Relaxed structures: WMoO6

The amount of N in WMoO6 was varied, by putting it in place of one O atom (next to 1 W) in cells of 32, 16 and 8 atoms. In each cell the atoms and the lattice relaxed.

N substituting for O (next to 1 W) in WMoO6 (P4mm), 4.17% N, spin-polarized, relaxed in PBEsol (VASP):
{"group": "I4mm", "cell": {"a": 10.628, "c": 7.927}, "sites": [["Mo", "8c", 0.2498, 0.2498, 0.7141], ["N", "2a", 0, 0, 0.01], ["O", "2a", 0, 0, 0.5048], ["O", "4b", 0, 0.5, 0.0053], ["O", "8c", 0.1258, 0.1258, 0.249], ["O", "8c", 0.1262, 0.1262, 0.7525], ["O", "8c", 0.2488, 0.2488, 0.4967], ["O", "16e", 0.1254, 0.3745, 0.2498], ["W", "2a", 0, 0, 0.2798], ["W", "2a", 0, 0, 0.7825], ["W", "4b", 0, 0.5, 0.2823]]}

N substituting for O (next to 1 W) in WMoO6 (P4mm), 4.17% N, spin-polarized, relaxed in LDA (SIESTA):
{"group": "I4mm", "cell": {"a": 10.585, "c": 7.807}, "sites": [["Mo", "8c", 0.25, 0.25, 0.7157], ["N", "2a", 0, 0, 0.0128], ["O", "2a", 0, 0, 0.5089], ["O", "4b", 0, 0.5, 0.0083], ["O", "8c", 0.1253, 0.1253, 0.2487], ["O", "8c", 0.1257, 0.1257, 0.7531], ["O", "8c", 0.2485, 0.2485, 0.4927], ["O", "16e", 0.1252, 0.3747, 0.2497], ["W", "2a", 0, 0, 0.2801], ["W", "2a", 0, 0, 0.7794], ["W", "4b", 0, 0.5, 0.2818]]}

N substituting for O (next to 1 W) in WMoO6 (P4mm), 8.33% N, spin-polarized, relaxed in PBEsol (VASP):
{"group": "I4mm", "cell": {"a": 7.527, "c": 7.933}, "sites": [["Mo", "4b", 0, 0.5, 0.4647], ["N", "2a", 0, 0, 0.2593], ["O", "2a", 0, 0, 0.7543], ["O", "4b", 0, 0.5, 0.2468], ["O", "8d", 0, 0.2515, 0.4998], ["O", "8d", 0, 0.252, 0.0008], ["W", "2a", 0, 0, 0.0315], ["W", "2a", 0, 0, 0.5295]]}

N substituting for O (next to 1 W) in WMoO6 (P4mm), 8.33% N, spin-polarized, relaxed in LDA (SIESTA):
{"group": "I4mm", "cell": {"a": 7.495, "c": 7.819}, "sites": [["Mo", "4b", 0, 0.5, 0.4663], ["N", "2a", 0, 0, 0.262], ["O", "2a", 0, 0, 0.7579], ["O", "4b", 0, 0.5, 0.2427], ["O", "8d", 0, 0.2509, 0.4999], ["O", "8d", 0, 0.2514, 0.0007], ["W", "2a", 0, 0, 0.0301], ["W", "2a", 0, 0, 0.5297]]}

N substituting for O (next to 1 W) in WMoO6 (P4mm), 16.7% N, spin-polarized, relaxed in r2SCAN (VASP):
8
Lattice="0 0 -4.0525 0 -5.3109 0 -5.3109 0 0" pbc="T T T"
Mo 0 0 -3.733
N -2.655 -2.655 -2.072
O 0 0 -2.022
W -2.655 -2.655 -0.273
O -3.994 -3.994 -0.001
O -1.317 -3.994 -0.001
O -3.994 -1.317 -0.001
O -1.317 -1.317 -0.001

N substituting for O (next to 1 W) in WMoO6 (P4mm), 16.7% N, spin-polarized, relaxed in LDA (SIESTA):
8
Lattice="0 0 -3.9369 0 -5.2998 0 -5.2998 0 0" pbc="T T T"
O -3.983 -3.983 -3.933
O -1.317 -3.983 -3.933
O -3.983 -1.317 -3.933
O -1.317 -1.317 -3.933
Mo 0 0 -3.661
N -2.65 -2.65 -2.062
O 0 0 -1.907
W -2.65 -2.65 -0.259
